Relaxed structures: NaCoOTe

Films of NaCoOTe with (11-20) faces were cut to different thicknesses. Each has the bulk's composition, and bare surfaces. Indices refer to the conventional cell of the ordered crystal (R3m). The in-plane lattice was held at the bulk's, and all atoms relaxed.

The (11-20) surface of NaCoOTe (R3m), 4.9 Å film, spin-polarized, relaxed in PBEsol (doubtful: the cells may differ in a second way, such as a distortion that only some of them made, so their differences needn't come from the stated change):
12
Lattice="7.0094 0.0063 0 -1.5305 5.4532 0 0 0 16.2717" pbc="T T F"
Na -0.164 1.894 5.669
Te 3.659 4.75 5.868
O 1.596 1.14 6.717
Co 3.201 0.27 6.961
Te 4.386 2.266 8.136
Co 1.869 2.369 8.136
O 1.294 4.206 8.136
Na -1.009 5.07 8.136
Co 3.201 0.27 9.311
O 1.596 1.14 9.554
Te 3.659 4.75 10.404
Na -0.164 1.894 10.603

The (11-20) surface of NaCoOTe (R3m), 6.5 Å film, spin-polarized, relaxed in PBEsol (doubtful: the cells may differ in a second way, such as a distortion that only some of them made, so their differences needn't come from the stated change):
16
Lattice="7.0094 0.0063 0 -1.5305 5.4532 0 0 0 17.9076" pbc="T T F"
Te 4.324 0.229 5.159
Na 1.988 2.659 5.661
O 1.383 0.958 7.103
Na 5.129 4.991 7.101
Co 1.315 5.382 7.187
Te 4.393 1.895 7.721
O 1.374 3.687 7.936
Co 2.011 2.036 8.463
Co 1.245 4.763 9.445
O 2.139 0.96 9.972
Te 3.628 4.622 10.187
Co 2.08 2.655 10.721
Na 5.894 2.264 10.806
O 0.618 3.685 10.804
Na 1.223 5.386 12.247
Te 3.559 2.955 12.749

The (11-20) surface of NaCoOTe (R3m), 9.8 Å film, spin-polarized, relaxed in PBEsol (doubtful: the cells may differ in a second way, such as a distortion that only some of them made, so their differences needn't come from the stated change):
24
Lattice="7.0094 0.0063 0 -1.5305 5.4532 0 0 0 21.1793" pbc="T T F"
Te 3.556 4.504 5.938
Na 0.836 3.032 6.217
Te 4.865 2.006 6.657
O 1.866 1.326 7.14
Co 3.28 0.173 7.383
Na -1.247 5.384 7.951
O 0.768 4.306 8.215
Co 2.312 1.919 8.787
Na -0.471 2.643 9.47
Te 3.413 3.931 9.791
Co 1.222 5.21 9.817
O 1.195 1.04 10.002
O 0.429 3.767 11.178
Te 4.178 1.204 11.389
Co 1.987 2.484 11.362
Na -1.236 5.37 11.71
Co 1.547 4.645 12.392
O 1.534 1.579 12.964
Na -0.482 2.657 13.228
Co 2.515 2.899 13.796
O 1.1 4.052 14.039
Te 4.1 4.733 14.522
Na 1.601 0.306 14.962
Te 4.321 1.777 15.242
